Relaxed structures: Pb7STe6

In Pb7STe6, every Pb atom was replaced by Cd or Sn. Each began in the structure of Pb7STe6, and the atoms and the lattice relaxed within its symmetry.

Pb7STe6 (R-3m), relaxed in LDA (CP2K):
{"group": "R-3m", "cell": {"a": 4.439, "c": 75.964}, "sites": [["Pb", "3a", 0, 0, 0], ["Pb", "6c", 0, 0, 0.1471], ["Pb", "6c", 0, 0, 0.2844], ["Pb", "6c", 0, 0, 0.4313], ["S", "3b", 0, 0, 0.5], ["Te", "6c", 0, 0, 0.0734], ["Te", "6c", 0, 0, 0.2109], ["Te", "6c", 0, 0, 0.3578]]}

Cd7STe6 (R-3m), unstable to distortion according to a learned potential, relaxed in PBEsol (our DFT code):
{"group": "R-3m", "cell": {"a": 4.161, "c": 72.471}, "sites": [["Cd", "3a", 0, 0, 0], ["Cd", "6c", 0, 0, 0.147], ["Cd", "6c", 0, 0, 0.2843], ["Cd", "6c", 0, 0, 0.4315], ["S", "3b", 0, 0, 0.5], ["Te", "6c", 0, 0, 0.0734], ["Te", "6c", 0, 0, 0.2111], ["Te", "6c", 0, 0, 0.3578]]}

Cd7STe6 (R-3m), unstable to distortion according to a learned potential, relaxed in LDA (CP2K):
{"group": "R-3m", "cell": {"a": 4.15, "c": 71.943}, "sites": [["Cd", "3a", 0, 0, 0], ["Cd", "6c", 0, 0, 0.1469], ["Cd", "6c", 0, 0, 0.2843], ["Cd", "6c", 0, 0, 0.4314], ["S", "3b", 0, 0, 0.5], ["Te", "6c", 0, 0, 0.0733], ["Te", "6c", 0, 0, 0.2112], ["Te", "6c", 0, 0, 0.3578]]}

Sn7STe6 (R-3m), relaxed in LDA (CP2K):
{"group": "R-3m", "cell": {"a": 4.366, "c": 74.61}, "sites": [["S", "3b", 0, 0, 0.5], ["Sn", "3a", 0, 0, 0], ["Sn", "6c", 0, 0, 0.1473], ["Sn", "6c", 0, 0, 0.2843], ["Sn", "6c", 0, 0, 0.4315], ["Te", "6c", 0, 0, 0.0735], ["Te", "6c", 0, 0, 0.2107], ["Te", "6c", 0, 0, 0.3578]]}

Sn7STe6 (R-3m), held on the lattice of Pb7STe6, relaxed in LDA (CP2K):
{"group": "R-3m", "cell": {"a": 4.439, "c": 75.968}, "sites": [["S", "3b", 0, 0, 0.5], ["Sn", "3a", 0, 0, 0], ["Sn", "6c", 0, 0, 0.1472], ["Sn", "6c", 0, 0, 0.2843], ["Sn", "6c", 0, 0, 0.4314], ["Te", "6c", 0, 0, 0.0734], ["Te", "6c", 0, 0, 0.2108], ["Te", "6c", 0, 0, 0.3578]]}
